Relaxed structures: Pb2TiMnO6

A uniaxial stress strained Pb2TiMnO6 along [110]. Positive strain is tensile. The atoms and the rest of the lattice relaxed, so that the only stress is the imposed one.

Pb2TiMnO6 (P4/mmm), -0.8% uniaxial strain along [110], spin-polarized, relaxed in LDA (VASP):
{"group": "Cmmm", "cell": {"a": 5.399, "b": 5.455, "c": 7.642}, "sites": [["Mn", "2b", 0, 0.5, 0], ["O", "4e", 0.25, 0.25, 0], ["O", "4f", 0.25, 0.25, 0.5], ["O", "4l", 0, 0.5, 0.2426], ["Pb", "4k", 0, 0, 0.242], ["Ti", "2c", 0, 0.5, 0.5]]}

Pb2TiMnO6 (P4/mmm), -1.6% uniaxial strain along [110], spin-polarized, relaxed in LDA (VASP):
{"group": "Cmmm", "cell": {"a": 5.356, "b": 5.468, "c": 7.659}, "sites": [["Mn", "2b", 0, 0.5, 0], ["O", "4e", 0.25, 0.25, 0], ["O", "4f", 0.25, 0.25, 0.5], ["O", "4l", 0, 0.5, 0.2425], ["Pb", "4k", 0, 0, 0.2419], ["Ti", "2c", 0, 0.5, 0.5]]}

Pb2TiMnO6 (P4/mmm), -2.4% uniaxial strain along [110], spin-polarized, relaxed in LDA (VASP):
{"group": "Cmmm", "cell": {"a": 5.312, "b": 5.481, "c": 7.677}, "sites": [["Mn", "2b", 0, 0.5, 0], ["O", "4e", 0.25, 0.25, 0], ["O", "4f", 0.25, 0.25, 0.5], ["O", "4l", 0, 0.5, 0.2425], ["Pb", "4k", 0, 0, 0.2418], ["Ti", "2c", 0, 0.5, 0.5]]}

Pb2TiMnO6 (P4/mmm), -2.4% uniaxial strain along [110], other dimensions held, spin-polarized, relaxed in LDA (VASP):
{"group": "Cmmm", "cell": {"a": 5.312, "b": 5.443, "c": 7.624}, "sites": [["Mn", "2b", 0, 0.5, 0], ["O", "4e", 0.25, 0.25, 0], ["O", "4f", 0.25, 0.25, 0.5], ["O", "4l", 0, 0.5, 0.2426], ["Pb", "4k", 0, 0, 0.2422], ["Ti", "2c", 0, 0.5, 0.5]]}
